Al2CO (R-3m)

The starting structure is a calculated one from the Alexandria database (agm002140391).

Method
VASP relaxed the cell in r2SCAN, with PBE PAW potentials (C, O, Al), a 520 eV cutoff, Gaussian smearing of 0.02 eV. That geometry also served for the hybrid HSE06 (VASP).

Computing times, on virtual CPUs of a shared Intel Xeon server
Method | k-points | One run
r2SCAN (VASP) | 10×10×10 | 2.9 min on 1 CPU
r2SCAN+rVV10 (VASP) | 10×10×10 | 5.6 min on 1 CPU
SCAN+rVV10 (VASP) | 10×10×10 | 3.1 min on 1 CPU
DD-r2SCANH (VASP) | 6×6×6 | 7.6 min on 16 CPUs
HSE06 (VASP) | 5×5×5 | 7.2 min on 6 CPUs
One run is the wall time to compute the 8-atom cell from scratch, at fixed geometry with those k-points, plus any analysis of its bands, orbitals and charges, which differs between methods. One run of DD-r2SCANH (VASP) leaves out the run for its permittivity. Semilocal runs correct the energies, forces and stresses of HSE06 (VASP) for a coarse k-mesh, and a single run's time leaves them out.

The formation energy's elemental references include diamond-cubic C. For the thermal conductivity, force constants were fitted to randomly displaced supercells, with k-meshes of their own, for the phonons' Boltzmann equation with three-phonon, four-phonon and isotope scattering. The crystal is perfect, ordered and at its 0 K volume, and conduction and scattering by electrons are left out. With r2SCAN or PBEsol, half of about 90 measured crystals came within a fifth and nine in ten within a factor of 2, not counting the softest and most anharmonic, for which no value is given. Where no program gave Born charges under r2SCAN, PBEsol's were used, which in eleven tests changed a value by up to 4%. A learned potential lacks long-range dipole forces, and is typically 10 to 25% from DFT. The HSE06 k-mesh is coarse, which can put its gap about 0.05 eV off.

Structure
The crystal is trigonal (R-3m). Its primitive cell in extended XYZ format, in Å:
8
Lattice="1.5301 2.6502 0 -1.5301 2.6502 0 0 -1.7668 9.7387" pbc="T T T"
C 0 0 3.58
C 0 3.534 6.159
O 0 0 8.821
O 0 3.534 0.918
Al 0 0 0
Al 0 1.767 4.869
Al 0 0 6.935
Al 0 3.534 2.804

Stability
At 0 K, r2SCAN finds no imaginary vibration at the zone centre.

Properties
Property | Method and value
Band gap (eV) | r2SCAN gives 1.22, HSE06 gives 1.76
Formation energy (eV/atom) | r2SCAN gives −1.490
Volume per atom (Å³) | r2SCAN gives 9.87
Mean lattice thermal conductivity at 300 K (W/(m K)) | r2SCAN gives 15.4

In r2SCAN the gap is direct; the valence edge is mainly C p; the conduction edge is mainly Al s and O s. AM05 in the program Quantum ESPRESSO disagrees on the band gap, giving 0.59 eV. PBEsol in the program VASP disagrees on the band gap, giving 0.60 eV. RPA@r2SCAN in the program VASP has no result, as it didn't converge within the allowed steps.